Relaxed structures: In2SnS

Biaxial strain was applied to In2SnS in the (001) plane. Positive strain is tensile. Indices refer to the conventional cell of the ordered crystal (I-42d). The atoms and the rest of the lattice relaxed, so that the only stress is the imposed one.

In2SnS (I-42d), relaxed in LDA (VASP):
{"group": "I-42d", "cell": {"a": 6.143, "c": 12.534}, "sites": [["In", "8d", 0.2319, 0.75, 0.625], ["S", "4b", 0, 0, 0.5], ["Sn", "4a", 0, 0, 0]]}

In2SnS (I-42d), relaxed in SOGGA (VASP):
{"group": "I-42d", "cell": {"a": 6.181, "c": 12.619}, "sites": [["In", "8d", 0.2307, 0.75, 0.625], ["S", "4b", 0, 0, 0.5], ["Sn", "4a", 0, 0, 0]]}

In2SnS (I-42d), -1.5% biaxial strain in the (001) plane, relaxed in r2SCAN (our DFT code):
{"group": "I-42d", "cell": {"a": 6.141, "c": 12.996}, "sites": [["In", "8d", 0.2333, 0.75, 0.625], ["S", "4b", 0, 0, 0.5], ["Sn", "4a", 0, 0, 0]]}

In2SnS (I-42d), -1.5% biaxial strain in the (001) plane, relaxed in PBEsol (our DFT code):
{"group": "I-42d", "cell": {"a": 6.115, "c": 12.899}, "sites": [["In", "8d", 0.2311, 0.75, 0.625], ["S", "4b", 0, 0, 0.5], ["Sn", "4a", 0, 0, 0]]}

In2SnS (I-42d), -1.5% biaxial strain in the (001) plane, relaxed in LDA (VASP):
{"group": "I-42d", "cell": {"a": 6.05, "c": 12.764}, "sites": [["In", "8d", 0.2315, 0.75, 0.625], ["S", "4b", 0, 0, 0.5], ["Sn", "4a", 0, 0, 0]]}

In2SnS (I-42d), -1.5% biaxial strain in the (001) plane, relaxed in HSE06 (our DFT code):
{"group": "I-42d", "cell": {"a": 6.134, "c": 12.998}, "sites": [["In", "8d", 0.2332, 0.75, 0.625], ["S", "4b", 0, 0, 0.5], ["Sn", "4a", 0, 0, 0]]}

In2SnS (I-42d), -0.75% biaxial strain in the (001) plane, relaxed in r2SCAN (our DFT code):
{"group": "I-42d", "cell": {"a": 6.188, "c": 12.893}, "sites": [["In", "8d", 0.2334, 0.75, 0.625], ["S", "4b", 0, 0, 0.5], ["Sn", "4a", 0, 0, 0]]}

In2SnS (I-42d), -0.75% biaxial strain in the (001) plane, relaxed in PBEsol (our DFT code):
{"group": "I-42d", "cell": {"a": 6.162, "c": 12.786}, "sites": [["In", "8d", 0.2313, 0.75, 0.625], ["S", "4b", 0, 0, 0.5], ["Sn", "4a", 0, 0, 0]]}

In2SnS (I-42d), -0.75% biaxial strain in the (001) plane, relaxed in LDA (VASP):
{"group": "I-42d", "cell": {"a": 6.096, "c": 12.651}, "sites": [["In", "8d", 0.2317, 0.75, 0.625], ["S", "4b", 0, 0, 0.5], ["Sn", "4a", 0, 0, 0]]}

In2SnS (I-42d), -0.75% biaxial strain in the (001) plane, relaxed in HSE06 (our DFT code):
{"group": "I-42d", "cell": {"a": 6.181, "c": 12.894}, "sites": [["In", "8d", 0.2334, 0.75, 0.625], ["S", "4b", 0, 0, 0.5], ["Sn", "4a", 0, 0, 0]]}

In2SnS (I-42d), +0.75% biaxial strain in the (001) plane, relaxed in r2SCAN (our DFT code):
{"group": "I-42d", "cell": {"a": 6.281, "c": 12.679}, "sites": [["In", "8d", 0.2336, 0.75, 0.625], ["S", "4b", 0, 0, 0.5], ["Sn", "4a", 0, 0, 0]]}

In2SnS (I-42d), +0.75% biaxial strain in the (001) plane, relaxed in PBEsol (our DFT code):
{"group": "I-42d", "cell": {"a": 6.255, "c": 12.554}, "sites": [["In", "8d", 0.2316, 0.75, 0.625], ["S", "4b", 0, 0, 0.5], ["Sn", "4a", 0, 0, 0]]}

In2SnS (I-42d), +0.75% biaxial strain in the (001) plane, relaxed in LDA (VASP):
{"group": "I-42d", "cell": {"a": 6.188, "c": 12.418}, "sites": [["In", "8d", 0.2321, 0.75, 0.625], ["S", "4b", 0, 0, 0.5], ["Sn", "4a", 0, 0, 0]]}

In2SnS (I-42d), +0.75% biaxial strain in the (001) plane, relaxed in HSE06 (our DFT code):
{"group": "I-42d", "cell": {"a": 6.274, "c": 12.66}, "sites": [["In", "8d", 0.2346, 0.75, 0.625], ["S", "4b", 0, 0, 0.5], ["Sn", "4a", 0, 0, 0]]}

In2SnS (I-42d), +1.5% biaxial strain in the (001) plane, relaxed in LDA (VASP):
{"group": "I-42d", "cell": {"a": 6.235, "c": 12.3}, "sites": [["In", "8d", 0.2322, 0.75, 0.625], ["S", "4b", 0, 0, 0.5], ["Sn", "4a", 0, 0, 0]]}

In2SnS (I-42d), +1.5% biaxial strain in the (001) plane, relaxed in SOGGA (VASP):
{"group": "I-42d", "cell": {"a": 6.273, "c": 12.379}, "sites": [["In", "8d", 0.231, 0.75, 0.625], ["S", "4b", 0, 0, 0.5], ["Sn", "4a", 0, 0, 0]]}

In2SnS (I-42d), +1.5% biaxial strain in the (001) plane, relaxed in HSE06 (our DFT code):
{"group": "I-42d", "cell": {"a": 6.321, "c": 12.55}, "sites": [["In", "8d", 0.2349, 0.75, 0.625], ["S", "4b", 0, 0, 0.5], ["Sn", "4a", 0, 0, 0]]}

In2SnS (I-42d), +1.5% biaxial strain in the (001) plane, other dimensions held, relaxed in r2SCAN (our DFT code):
{"group": "I-42d", "cell": {"a": 6.328, "c": 12.789}, "sites": [["In", "8d", 0.2342, 0.75, 0.625], ["S", "4b", 0, 0, 0.5], ["Sn", "4a", 0, 0, 0]]}

In2SnS (I-42d), +1.5% biaxial strain in the (001) plane, other dimensions held, relaxed in PBEsol (our DFT code):
{"group": "I-42d", "cell": {"a": 6.302, "c": 12.671}, "sites": [["In", "8d", 0.2321, 0.75, 0.625], ["S", "4b", 0, 0, 0.5], ["Sn", "4a", 0, 0, 0]]}

In2SnS (I-42d), +1.5% biaxial strain in the (001) plane, other dimensions held, relaxed in LDA (VASP):
{"group": "I-42d", "cell": {"a": 6.235, "c": 12.534}, "sites": [["In", "8d", 0.2326, 0.75, 0.625], ["S", "4b", 0, 0, 0.5], ["Sn", "4a", 0, 0, 0]]}

In2SnS (I-42d), +1.5% biaxial strain in the (001) plane, other dimensions held, relaxed in HSE06 (our DFT code):
{"group": "I-42d", "cell": {"a": 6.321, "c": 12.777}, "sites": [["In", "8d", 0.2355, 0.75, 0.625], ["S", "4b", 0, 0, 0.5], ["Sn", "4a", 0, 0, 0]]}
